Relaxed structures: Co2AgNi5

Biaxial strain was applied to Co2AgNi5 in the (001) plane. Positive strain is tensile. Indices refer to the conventional cell of the ordered crystal (P2). The atoms and the rest of the lattice relaxed, so that the only stress is the imposed one.

Co2AgNi5 (P2), spin-polarized, relaxed in r2SCAN (VASP):
{"group": "P2", "cell": {"a": 4.301, "b": 5.157, "c": 4.326, "beta": 107.44}, "sites": [["Ag", "1c", 0.5, 0.7483, 0], ["Co", "1b", 0, 0.2496, 0.5], ["Co", "1d", 0.5, 0.0198, 0.5], ["Ni", "1a", 0, 0.0151, 0], ["Ni", "1a", 0, 0.4834, 0], ["Ni", "1b", 0, 0.7489, 0.5], ["Ni", "1c", 0.5, 0.2473, 0], ["Ni", "1d", 0.5, 0.4876, 0.5]]}

Co2AgNi5 (P2), spin-polarized, relaxed in PBEsol (VASP):
{"group": "P2", "cell": {"a": 4.289, "b": 5.1, "c": 4.305, "beta": 108.32}, "sites": [["Ag", "1c", 0.5, 0.7484, 0], ["Co", "1b", 0, 0.2489, 0.5], ["Co", "1d", 0.5, 0.0193, 0.5], ["Ni", "1a", 0, 0.0141, 0], ["Ni", "1a", 0, 0.4843, 0], ["Ni", "1b", 0, 0.7499, 0.5], ["Ni", "1c", 0.5, 0.2467, 0], ["Ni", "1d", 0.5, 0.4884, 0.5]]}

Co2AgNi5 (P2), -0.75% biaxial strain in the (001) plane, spin-polarized, relaxed in r2SCAN (VASP):
{"group": "P2", "cell": {"a": 4.269, "b": 5.118, "c": 4.342, "beta": 107.26}, "sites": [["Ag", "1c", 0.5, 0.7483, 0], ["Co", "1b", 0, 0.2499, 0.5], ["Co", "1d", 0.5, 0.0183, 0.5], ["Ni", "1a", 0, 0.0149, 0], ["Ni", "1a", 0, 0.4836, 0], ["Ni", "1b", 0, 0.7489, 0.5], ["Ni", "1c", 0.5, 0.2474, 0], ["Ni", "1d", 0.5, 0.4888, 0.5]]}

Co2AgNi5 (P2), -0.75% biaxial strain in the (001) plane, spin-polarized, relaxed in PBEsol (VASP):
{"group": "P2", "cell": {"a": 4.257, "b": 5.062, "c": 4.321, "beta": 108.12}, "sites": [["Ag", "1c", 0.5, 0.7484, 0], ["Co", "1b", 0, 0.249, 0.5], ["Co", "1d", 0.5, 0.018, 0.5], ["Ni", "1a", 0, 0.0138, 0], ["Ni", "1a", 0, 0.4846, 0], ["Ni", "1b", 0, 0.7498, 0.5], ["Ni", "1c", 0.5, 0.2469, 0], ["Ni", "1d", 0.5, 0.4896, 0.5]]}

Co2AgNi5 (P2), +0.75% biaxial strain in the (001) plane, spin-polarized, relaxed in r2SCAN (VASP):
{"group": "P2", "cell": {"a": 4.31, "b": 5.195, "c": 4.333, "beta": 107.64}, "sites": [["Ag", "1b", 0, 0.2518, 0.5], ["Co", "1c", 0.5, 0.7507, 0], ["Co", "1d", 0.5, 0.9786, 0.5], ["Ni", "1a", 0, 0.5168, 0], ["Ni", "1a", 0, 0.9847, 0], ["Ni", "1b", 0, 0.7529, 0.5], ["Ni", "1c", 0.5, 0.251, 0], ["Ni", "1d", 0.5, 0.5136, 0.5]]}

Co2AgNi5 (P2), +0.75% biaxial strain in the (001) plane, spin-polarized, relaxed in PBEsol (VASP):
{"group": "P2", "cell": {"a": 4.289, "b": 5.138, "c": 4.321, "beta": 108.52}, "sites": [["Ag", "1b", 0, 0.2516, 0.5], ["Co", "1c", 0.5, 0.7512, 0], ["Co", "1d", 0.5, 0.9794, 0.5], ["Ni", "1a", 0, 0.5159, 0], ["Ni", "1a", 0, 0.9855, 0], ["Ni", "1b", 0, 0.7534, 0.5], ["Ni", "1c", 0.5, 0.25, 0], ["Ni", "1d", 0.5, 0.5129, 0.5]]}

Co2AgNi5 (P2), +1.5% biaxial strain in the (001) plane, spin-polarized, relaxed in r2SCAN (VASP):
{"group": "P2", "cell": {"a": 4.295, "b": 5.234, "c": 4.365, "beta": 107.82}, "sites": [["Ag", "1b", 0, 0.2517, 0.5], ["Co", "1c", 0.5, 0.7509, 0], ["Co", "1d", 0.5, 0.977, 0.5], ["Ni", "1a", 0, 0.5171, 0], ["Ni", "1a", 0, 0.9843, 0], ["Ni", "1b", 0, 0.753, 0.5], ["Ni", "1c", 0.5, 0.2509, 0], ["Ni", "1d", 0.5, 0.515, 0.5]]}

Co2AgNi5 (P2), +1.5% biaxial strain in the (001) plane, spin-polarized, relaxed in PBEsol (VASP):
{"group": "P2", "cell": {"a": 4.274, "b": 5.177, "c": 4.353, "beta": 108.73}, "sites": [["Ag", "1b", 0, 0.2516, 0.5], ["Co", "1c", 0.5, 0.7513, 0], ["Co", "1d", 0.5, 0.9781, 0.5], ["Ni", "1a", 0, 0.5162, 0], ["Ni", "1a", 0, 0.9851, 0], ["Ni", "1b", 0, 0.7535, 0.5], ["Ni", "1c", 0.5, 0.2499, 0], ["Ni", "1d", 0.5, 0.5143, 0.5]]}

Co2AgNi5 (P2), +1.5% biaxial strain in the (001) plane, other dimensions held, spin-polarized, relaxed in r2SCAN (VASP):
{"group": "P2", "cell": {"a": 4.332, "b": 5.234, "c": 4.365, "beta": 107.71}, "sites": [["Ag", "1b", 0, 0.2518, 0.5], ["Co", "1c", 0.5, 0.7509, 0], ["Co", "1d", 0.5, 0.9775, 0.5], ["Ni", "1a", 0, 0.5174, 0], ["Ni", "1a", 0, 0.984, 0], ["Ni", "1b", 0, 0.7529, 0.5], ["Ni", "1c", 0.5, 0.251, 0], ["Ni", "1d", 0.5, 0.5145, 0.5]]}

Co2AgNi5 (P2), +1.5% biaxial strain in the (001) plane, other dimensions held, spin-polarized, relaxed in PBEsol (VASP):
{"group": "P2", "cell": {"a": 4.311, "b": 5.177, "c": 4.353, "beta": 108.58}, "sites": [["Ag", "1b", 0, 0.2516, 0.5], ["Co", "1c", 0.5, 0.7513, 0], ["Co", "1d", 0.5, 0.9784, 0.5], ["Ni", "1a", 0, 0.5165, 0], ["Ni", "1a", 0, 0.9849, 0], ["Ni", "1b", 0, 0.7536, 0.5], ["Ni", "1c", 0.5, 0.2499, 0], ["Ni", "1d", 0.5, 0.5137, 0.5]]}
